Relaxed structures: MoSeTe

One point defect at a time was put into MoSeTe: Se vacancy; Mo vacancy; Te vacancy. The perfect cell has 24 atoms. Its lattice was held, and the atoms relaxed.

A neutral Se vacancy in MoSeTe (P63mc), 24-atom cell, relaxed in r2SCAN+rVV10 (VASP):
{"group": "P3m1", "cell": {"a": 6.852, "c": 13.605}, "sites": [["Mo", "1a", 0, 0, 0.7558], ["Mo", "1b", "1/3", "2/3", 0.2573], ["Mo", "3d", 0, 0.5, 0.7552], ["Mo", "3d", 0.3251, 0.1626, 0.2565], ["Se", "1b", "1/3", "2/3", 0.8731], ["Se", "3d", 0.0011, 0.5005, 0.3737], ["Se", "3d", 0.3337, 0.1669, 0.8733], ["Te", "1a", 0, 0, 0.1202], ["Te", "1b", "1/3", "2/3", 0.6186], ["Te", "3d", 0.3326, 0.1663, 0.6188], ["Te", "3d", 0.5024, 0.0049, 0.1219]]}

A neutral Mo vacancy in MoSeTe (P63mc), 24-atom cell, relaxed in r2SCAN+rVV10 (VASP):
{"group": "P3m1", "cell": {"a": 6.852, "c": 13.605}, "sites": [["Mo", "1c", "2/3", "1/3", 0.7528], ["Mo", "3d", 0.004, 0.502, 0.2654], ["Mo", "3d", 0.1668, 0.3335, 0.754], ["Se", "1a", 0, 0, 0.872], ["Se", "1c", "2/3", "1/3", 0.3808], ["Se", "3d", 0.1586, 0.3172, 0.3687], ["Se", "3d", 0.5006, 0.0013, 0.8716], ["Te", "1a", 0, 0, 0.6178], ["Te", "1c", "2/3", "1/3", 0.1296], ["Te", "3d", 0.0013, 0.5006, 0.6169], ["Te", "3d", 0.1701, 0.3402, 0.1204]]}

A neutral Te vacancy in MoSeTe (P63mc), 24-atom cell, relaxed in r2SCAN+rVV10 (VASP):
{"group": "P3m1", "cell": {"a": 6.852, "c": 13.605}, "sites": [["Mo", "1a", 0, 0, 0.257], ["Mo", "1c", "2/3", "1/3", 0.7556], ["Mo", "3d", 0.0002, 0.5001, 0.2575], ["Mo", "3d", 0.1598, 0.3196, 0.7554], ["Se", "1a", 0, 0, 0.876], ["Se", "1c", "2/3", "1/3", 0.3752], ["Se", "3d", 0.0073, 0.5037, 0.8714], ["Se", "3d", 0.1663, 0.3325, 0.3753], ["Te", "1c", "2/3", "1/3", 0.1209], ["Te", "3d", 0.1668, 0.3337, 0.1208], ["Te", "3d", 0.5007, 0.0014, 0.619]]}
